Relaxed structures: Ta5V5Ge6

In Ta5V5Ge6, one Ge atom in 12 (site 2 of 4) was replaced by Ga or Sn. All runs used one cell of 32 atoms, in which the atoms and the lattice relaxed.

Ta5V5Ge6 (Amm2), relaxed in r2SCAN:
{"group": "Amm2", "cell": {"a": 5.005, "b": 12.856, "c": 7.496}, "sites": [["Ge", "2a", 0, 0, 0.366], ["Ge", "2b", 0.5, 0, 0.175], ["Ge", "4d", 0, 0.205, 0.978], ["Ge", "4e", 0.5, 0.191, 0.5757], ["Ta", "2a", 0, 0, 0.0006], ["Ta", "4d", 0, 0.1103, 0.6624], ["Ta", "4e", 0.5, 0.1274, 0.9039], ["V", "2b", 0.5, 0, 0.51], ["V", "8f", 0.2549, 0.168, 0.272]]}

Ta5V5Ge6 (Amm2), relaxed in PBEsol:
{"group": "Amm2", "cell": {"a": 4.983, "b": 12.769, "c": 7.457}, "sites": [["Ge", "2a", 0, 0, 0.3659], ["Ge", "2b", 0.5, 0, 0.1773], ["Ge", "4d", 0, 0.2051, 0.978], ["Ge", "4e", 0.5, 0.1919, 0.5746], ["Ta", "2a", 0, 0, 0.0022], ["Ta", "4d", 0, 0.1105, 0.6621], ["Ta", "4e", 0.5, 0.1257, 0.9024], ["V", "2b", 0.5, 0, 0.5126], ["V", "8f", 0.2544, 0.1681, 0.2719]]}

Ta5V5Ge6 (Amm2), relaxed in r2SCAN+SOC:
{"group": "Amm2", "cell": {"a": 5.005, "b": 12.844, "c": 7.495}, "sites": [["Ge", "2a", 0, 0, 0.3664], ["Ge", "2b", 0.5, 0, 0.1749], ["Ge", "4d", 0, 0.205, 0.978], ["Ge", "4e", 0.5, 0.1912, 0.5755], ["Ta", "2a", 0, 0, 0.0016], ["Ta", "4d", 0, 0.1105, 0.6624], ["Ta", "4e", 0.5, 0.1272, 0.9034], ["V", "2b", 0.5, 0, 0.5099], ["V", "8f", 0.2546, 0.1679, 0.2721]]}

Ga substituting for Ge (site 2 of 4) in Ta5V5Ge6 (Amm2), 1 in 12, relaxed in r2SCAN:
{"group": "Imm2", "cell": {"a": 9.999, "b": 12.871, "c": 7.502}, "sites": [["Ga", "2b", 0, 0.5, 0.5736], ["Ge", "2a", 0, 0, 0.0762], ["Ge", "4c", 0.2462, 0.5, 0.3858], ["Ge", "4d", 0, 0.1908, 0.6744], ["Ge", "4d", 0, 0.3092, 0.1737], ["Ge", "8e", 0.2497, 0.2951, 0.7716], ["Ta", "4c", 0.2499, 0, 0.2513], ["Ta", "4d", 0, 0.1284, 0.3458], ["Ta", "4d", 0, 0.3723, 0.8454], ["Ta", "8e", 0.2494, 0.11, 0.5875], ["V", "2a", 0, 0, 0.7427], ["V", "2b", 0, 0.5, 0.238], ["V", "8e", 0.1226, 0.3309, 0.4775], ["V", "8e", 0.1227, 0.1678, 0.9777]]}

Ga substituting for Ge (site 2 of 4) in Ta5V5Ge6 (Amm2), 1 in 12, relaxed in PBEsol:
{"group": "Imm2", "cell": {"a": 9.955, "b": 12.783, "c": 7.466}, "sites": [["Ga", "2b", 0, 0.5, 0.5713], ["Ge", "2a", 0, 0, 0.0738], ["Ge", "4c", 0.2464, 0.5, 0.3857], ["Ge", "4d", 0, 0.1918, 0.6756], ["Ge", "4d", 0, 0.3082, 0.1748], ["Ge", "8e", 0.2497, 0.295, 0.7716], ["Ta", "4c", 0.25, 0, 0.2495], ["Ta", "4d", 0, 0.1266, 0.3476], ["Ta", "4d", 0, 0.3742, 0.8471], ["Ta", "8e", 0.2493, 0.1102, 0.5877], ["V", "2a", 0, 0, 0.7401], ["V", "2b", 0, 0.5, 0.2355], ["V", "8e", 0.1228, 0.3307, 0.4777], ["V", "8e", 0.123, 0.1679, 0.9778]]}

Ga substituting for Ge (site 2 of 4) in Ta5V5Ge6 (Amm2), 1 in 12, relaxed in r2SCAN+SOC:
{"group": "Imm2", "cell": {"a": 10.001, "b": 12.857, "c": 7.502}, "sites": [["Ga", "2b", 0, 0.5, 0.5735], ["Ge", "2a", 0, 0, 0.0761], ["Ge", "4c", 0.2462, 0.5, 0.3853], ["Ge", "4d", 0, 0.1912, 0.6747], ["Ge", "4d", 0, 0.3088, 0.174], ["Ge", "8e", 0.2497, 0.2952, 0.7716], ["Ta", "4c", 0.2499, 0, 0.2497], ["Ta", "4d", 0, 0.1278, 0.3466], ["Ta", "4d", 0, 0.3729, 0.8462], ["Ta", "8e", 0.2494, 0.1102, 0.5876], ["V", "2a", 0, 0, 0.7425], ["V", "2b", 0, 0.5, 0.2378], ["V", "8e", 0.1227, 0.3309, 0.4775], ["V", "8e", 0.1228, 0.1677, 0.9776]]}

Sn substituting for Ge (site 2 of 4) in Ta5V5Ge6 (Amm2), 1 in 12, relaxed in r2SCAN:
{"group": "Imm2", "cell": {"a": 10.045, "b": 12.941, "c": 7.535}, "sites": [["Ge", "2a", 0, 0, 0.0707], ["Ge", "4c", 0.2493, 0, 0.8831], ["Ge", "4d", 0, 0.1895, 0.6723], ["Ge", "4d", 0, 0.3068, 0.18], ["Ge", "8e", 0.2492, 0.2958, 0.7711], ["Sn", "2b", 0, 0.5, 0.576], ["Ta", "4c", 0.2419, 0, 0.255], ["Ta", "4d", 0, 0.1255, 0.3447], ["Ta", "4d", 0, 0.3664, 0.856], ["Ta", "8e", 0.2478, 0.3891, 0.0874], ["V", "2a", 0, 0, 0.7386], ["V", "2b", 0, 0.5, 0.2247], ["V", "8e", 0.1223, 0.1686, 0.9776], ["V", "8e", 0.1255, 0.3275, 0.476]]}

Sn substituting for Ge (site 2 of 4) in Ta5V5Ge6 (Amm2), 1 in 12, relaxed in PBEsol:
{"group": "Imm2", "cell": {"a": 10.002, "b": 12.859, "c": 7.492}, "sites": [["Ge", "2a", 0, 0, 0.0693], ["Ge", "4c", 0.2487, 0, 0.8831], ["Ge", "4d", 0, 0.1908, 0.6738], ["Ge", "4d", 0, 0.306, 0.1809], ["Ge", "8e", 0.249, 0.2959, 0.7712], ["Sn", "2b", 0, 0.5, 0.5722], ["Ta", "4c", 0.2423, 0, 0.2541], ["Ta", "4d", 0, 0.1243, 0.3466], ["Ta", "4d", 0, 0.3689, 0.8574], ["Ta", "8e", 0.2482, 0.3885, 0.0879], ["V", "2a", 0, 0, 0.7359], ["V", "2b", 0, 0.5, 0.2193], ["V", "8e", 0.1226, 0.1686, 0.9778], ["V", "8e", 0.1261, 0.3273, 0.4762]]}

Sn substituting for Ge (site 2 of 4) in Ta5V5Ge6 (Amm2), 1 in 12, relaxed in r2SCAN+SOC:
{"group": "Imm2", "cell": {"a": 10.046, "b": 12.927, "c": 7.535}, "sites": [["Ge", "2a", 0, 0, 0.0714], ["Ge", "4c", 0.2493, 0, 0.8826], ["Ge", "4d", 0, 0.1898, 0.6727], ["Ge", "4d", 0, 0.3066, 0.1799], ["Ge", "8e", 0.2491, 0.2959, 0.7712], ["Sn", "2b", 0, 0.5, 0.5755], ["Ta", "4c", 0.2421, 0, 0.2538], ["Ta", "4d", 0, 0.1255, 0.3454], ["Ta", "4d", 0, 0.367, 0.8564], ["Ta", "8e", 0.248, 0.3888, 0.0875], ["V", "2a", 0, 0, 0.7389], ["V", "2b", 0, 0.5, 0.2244], ["V", "8e", 0.1224, 0.1685, 0.9776], ["V", "8e", 0.1257, 0.3274, 0.4759]]}
